Relaxed structures: GaAlAsSb

Shear strain was applied to GaAlAsSb between [11-20] and [0001]. The strain is the decrease of the right angle between them, in hundredths of a radian. Indices refer to the conventional cell of the ordered crystal (R3m). Only the atoms relaxed in the strained cells.

GaAlAsSb (R3m), relaxed in PBEsol0:
{"group": "R3m", "cell": {"a": 4.149, "c": 40.715}, "sites": [["Al", "3a", 0, 0, 0.5049], ["Al", "3a", 0, 0, 0.9951], ["As", "3a", 0, 0, 0.1897], ["As", "3a", 0, 0, 0.935], ["Ga", "3a", 0, 0, 0.2498], ["Ga", "3a", 0, 0, 0.7499], ["Sb", "3a", 0, 0, 0.4398], ["Sb", "3a", 0, 0, 0.6858]]}

GaAlAsSb (R3m), +1.5% shear strain between [11-20] and [0001], relaxed in r2SCAN:
8
Lattice="-2.0932 -0.0157 3.6255 -4.1863 -0.0314 0 1.9906 -13.6601 -1.2085" pbc="T T T"
Sb -0.106 -12.899 0
Ga -0.071 -10.262 0
As -0.025 -2.661 0
Al -0.002 -0.2 0
Sb -2.166 -9.321 1.208
Al -2.134 -6.651 1.209
As -4.227 -5.927 2.417
Ga -4.212 -3.457 2.417

GaAlAsSb (R3m), +1.5% shear strain between [11-20] and [0001], relaxed in PBEsol:
8
Lattice="-2.0885 -0.0157 3.6174 -4.1771 -0.0313 0 1.9862 -13.6289 -1.2058" pbc="T T T"
Sb -0.108 -12.866 0
Ga -0.07 -10.24 0
As -0.026 -2.664 0
Al -0.003 -0.207 0
Sb -2.162 -9.297 1.206
Al -2.127 -6.632 1.206
As -4.216 -5.913 2.412
Ga -4.203 -3.443 2.412

GaAlAsSb (R3m), +1.5% shear strain between [11-20] and [0001], relaxed in PBEsol0:
8
Lattice="-2.0746 -0.0156 3.5933 -4.1492 -0.0312 0 1.973 -13.5565 -1.1978" pbc="T T T"
Sb -0.105 -12.794 0
Ga -0.07 -10.184 0
As -0.025 -2.646 0
Al -0.001 -0.199 0
Sb -2.147 -9.251 1.198
Al -2.115 -6.603 1.198
As -4.19 -5.88 2.396
Ga -4.175 -3.431 2.396

GaAlAsSb (R3m), +3% shear strain between [11-20] and [0001], relaxed in r2SCAN:
8
Lattice="-2.0932 -0.0314 3.6255 -4.1863 -0.0628 0 1.888 -13.6444 -1.2085" pbc="T T T"
Sb -0.213 -12.899 0
Ga -0.142 -10.262 -0.001
As -0.05 -2.661 0
Al -0.004 -0.2 0
Sb -2.24 -9.336 1.208
Al -2.175 -6.666 1.208
As -4.267 -5.959 2.417
Ga -4.238 -3.489 2.417

GaAlAsSb (R3m), +3% shear strain between [11-20] and [0001], relaxed in PBEsol:
8
Lattice="-2.0885 -0.0313 3.6174 -4.1771 -0.0627 0 1.8839 -13.6133 -1.2058" pbc="T T T"
Sb -0.216 -12.866 0.002
Ga -0.14 -10.24 -0.002
As -0.052 -2.664 0
Al -0.005 -0.207 0.001
Sb -2.236 -9.312 1.205
Al -2.166 -6.647 1.205
As -4.255 -5.944 2.411
Ga -4.229 -3.475 2.412

GaAlAsSb (R3m), +3% shear strain between [11-20] and [0001], relaxed in PBEsol0:
8
Lattice="-2.0746 -0.0312 3.5933 -4.1492 -0.0623 0 1.8713 -13.5409 -1.1978" pbc="T T T"
Sb -0.21 -12.794 0
Ga -0.14 -10.184 0
As -0.051 -2.646 0
Al -0.002 -0.199 0
Sb -2.22 -9.267 1.197
Al -2.156 -6.619 1.198
As -4.23 -5.912 2.396
Ga -4.2 -3.462 2.395

GaAlAsSb (R3m), +4.5% shear strain between [11-20] and [0001], relaxed in r2SCAN:
8
Lattice="-2.0932 -0.0471 3.6255 -4.1863 -0.0942 0 1.7855 -13.6287 -1.2085" pbc="T T T"
Sb -0.319 -12.899 0.001
Ga -0.214 -10.263 -0.001
As -0.074 -2.661 0
Al -0.006 -0.2 0
Sb -2.313 -9.352 1.208
Al -2.216 -6.682 1.208
As -4.307 -5.99 2.417
Ga -4.264 -3.52 2.417

GaAlAsSb (R3m), +4.5% shear strain between [11-20] and [0001], relaxed in PBEsol:
8
Lattice="-2.0885 -0.047 3.6174 -4.1771 -0.094 0 1.7815 -13.5976 -1.2058" pbc="T T T"
Sb -0.323 -12.866 0.003
Ga -0.211 -10.241 -0.003
As -0.078 -2.664 0
Al -0.007 -0.207 0.001
Sb -2.31 -9.328 1.205
Al -2.205 -6.663 1.205
As -4.294 -5.976 2.412
Ga -4.255 -3.506 2.411

GaAlAsSb (R3m), +4.5% shear strain between [11-20] and [0001], relaxed in PBEsol0:
8
Lattice="-2.0746 -0.0467 3.5933 -4.1492 -0.0935 0 1.7697 -13.5253 -1.1978" pbc="T T T"
Sb -0.315 -12.794 0
Ga -0.211 -10.184 -0.001
As -0.076 -2.646 0
Al -0.003 -0.199 0
Sb -2.293 -9.282 1.197
Al -2.196 -6.635 1.198
As -4.271 -5.943 2.396
Ga -4.226 -3.493 2.395
